Relaxed structures: C5H9NO3S

In C5H9NO3S, every O atom was replaced by Se or Te. Each began in the structure of C5H9NO3S, and the atoms and the lattice relaxed within its symmetry.

C5H9NO3S (P1), relaxed in HSE06+D3 (VASP):
19
Lattice="5.0278 -0.0398 0.0011 -1.2518 5.6769 -0.0029 -1.5124 -1.0499 6.1846" pbc="T T T"
O 3.427 3.508 0.192
H 1.727 5.184 0.175
H 0.777 0.751 0.528
O 2.079 5.03 1.136
C 3.021 4.12 1.163
H 3.994 1.806 2.04
H -0.337 4.14 2.44
C -1.403 3.897 2.528
C 3.545 2.367 2.856
S 1.878 1.728 3.049
H 3.418 -0.529 3.391
N -1.975 4.731 3.56
H -0.915 2.218 3.762
H 1.629 2.273 4.252
C -0.127 -0.782 4.742
O -0.299 4.317 4.987
H 3.231 0.351 5.464
C -0.77 0.142 5.718
H -0.18 1.061 5.766

C5H9NO3S (P1), relaxed in PBEsol+D3(BJ) (SIESTA):
19
Lattice="4.9146 -0.0662 0.0989 -1.2554 5.4375 0.0114 -1.3517 -0.9538 6.0137" pbc="T T T"
H 1.528 4.955 0.066
O 3.259 3.28 0.185
H 0.795 0.714 0.684
O 1.917 4.843 1.145
C 2.871 3.947 1.167
H 3.997 1.668 1.968
H -0.27 4.086 2.282
C -1.355 3.784 2.419
C 3.566 2.216 2.846
S 1.926 1.501 3.127
H 3.35 -0.362 3.392
N -1.931 4.602 3.476
H -0.695 2.112 3.64
H 1.731 2.064 4.39
C -0.06 -0.726 4.655
O -0.238 4.052 4.872
H 3.247 0.48 5.552
C -0.618 0.222 5.676
H 0.052 1.129 5.712

C5H9NSe3S (P1), relaxed in rVV10 (our DFT code):
19
Lattice="5.3432 -0.1488 0.1327 -1.4405 6.1087 0.364 -1.4143 -0.6341 7.5499" pbc="T T T"
Se 3.721 3.663 0.941
Se 3.245 -0.166 2.001
C 3.12 4.627 2.397
H 4.122 2.247 3.236
H -0.446 4.7 3.456
C -1.521 4.465 3.596
C 3.752 2.817 4.096
H 3.924 -0.382 4.218
S 2.082 2.164 4.456
N -2.01 5.33 4.695
H -0.938 2.755 4.815
H 1.985 2.698 5.705
C -1.464 5.514 5.877
H 3.787 0.679 6.173
Se 0.077 4.543 6.406
C -0.646 0.38 6.462
H 0.074 1.172 6.72
H -0.907 -0.131 7.401
H 0.066 5.081 7.891

C5H9NSe3S (P1), relaxed in r2SCAN+D3(BJ) (our DFT code):
19
Lattice="5.3729 -0.1056 0.0578 -1.4052 6.0675 0.3562 -1.5332 -0.6736 7.5144" pbc="T T T"
Se 3.827 3.713 0.878
Se 3.22 -0.202 1.913
C 3.16 4.619 2.307
H 4.091 2.242 3.156
H -0.483 4.616 3.478
C -1.556 4.404 3.589
C 3.708 2.808 4.003
H 3.864 -0.395 4.137
S 2.034 2.197 4.315
N -2.057 5.261 4.67
H -1.042 2.697 4.808
H 1.926 2.701 5.56
C -1.502 5.462 5.834
H 3.726 0.663 6.078
Se 0.05 4.553 6.32
C -0.723 0.354 6.423
H -0.021 1.16 6.653
H -0.945 -0.152 7.365
H 0.037 5.021 7.841

C5H9NSe3S (P1), relaxed in PBEsol+D3(BJ) (SIESTA):
19
Lattice="5.1496 -0.0991 0.1942 -1.3356 5.7638 0.3019 -1.2793 -0.6566 7.3637" pbc="T T T"
H 1.466 5.394 0.418
Se 3.674 3.376 0.853
Se 3.047 -0.121 1.93
C 3.052 4.351 2.284
H -0.961 2.166 2.881
H -0.288 4.515 3.261
C -1.379 4.212 3.425
C 3.798 2.614 3.978
H 3.704 -0.266 4.196
S 2.19 1.885 4.36
N -1.898 5.049 4.514
H -0.637 2.535 4.632
H 2.057 2.485 5.608
C -1.339 5.199 5.714
H 3.6 0.757 6.158
Se 0.199 4.238 6.196
C -0.632 0.372 6.399
H 0.105 1.161 6.731
H -0.93 -0.207 7.32
